Relaxed structures: In2GaAlO6

In In2GaAlO6, one Al atom in 4 was replaced by Sn or Hg. All runs used one cell of 40 atoms, in which the atoms and the lattice relaxed.

Sn substituting for Al in In2GaAlO6 (P-6m2), 1 in 4, relaxed in PBE (VASP):
{"group": "P-6m2", "cell": {"a": 6.736, "c": 12.242}, "sites": [["Al", "3k", 0.0013, 0.5006, 0.5], ["Ga", "1e", "2/3", "1/3", 0], ["Ga", "3j", 0.1674, 0.3348, 0], ["In", "2h", "1/3", "2/3", 0.2546], ["In", "6n", 0.3373, 0.1686, 0.2483], ["O", "1c", "1/3", "2/3", 0], ["O", "1d", "1/3", "2/3", 0.5], ["O", "2g", 0, 0, 0.3329], ["O", "2i", "2/3", "1/3", 0.1633], ["O", "3j", 0.3339, 0.167, 0], ["O", "3k", 0.3563, 0.1781, 0.5], ["O", "6n", 0.0006, 0.5003, 0.3433], ["O", "6n", 0.1674, 0.3349, 0.1641], ["Sn", "1b", 0, 0, 0.5]]}

Hg substituting for Al in In2GaAlO6 (P-6m2), 1 in 4, spin-polarized, relaxed in PBE (VASP):
{"group": "P-6m2", "cell": {"a": 6.752, "c": 12.184}, "sites": [["Al", "3k", 0.5006, 0.0012, 0.5], ["Ga", "1e", "2/3", "1/3", 0], ["Ga", "3j", 0.1669, 0.3338, 0], ["Hg", "1b", 0, 0, 0.5], ["In", "2h", "1/3", "2/3", 0.2526], ["In", "6n", 0.3386, 0.1693, 0.2499], ["O", "1c", "1/3", "2/3", 0], ["O", "1d", "1/3", "2/3", 0.5], ["O", "2g", 0, 0, 0.3274], ["O", "2i", "2/3", "1/3", 0.1633], ["O", "3j", 0.3349, 0.1675, 0], ["O", "3k", 0.3804, 0.1902, 0.5], ["O", "6n", 0.0044, 0.5022, 0.3401], ["O", "6n", 0.1667, 0.3335, 0.1631]]}
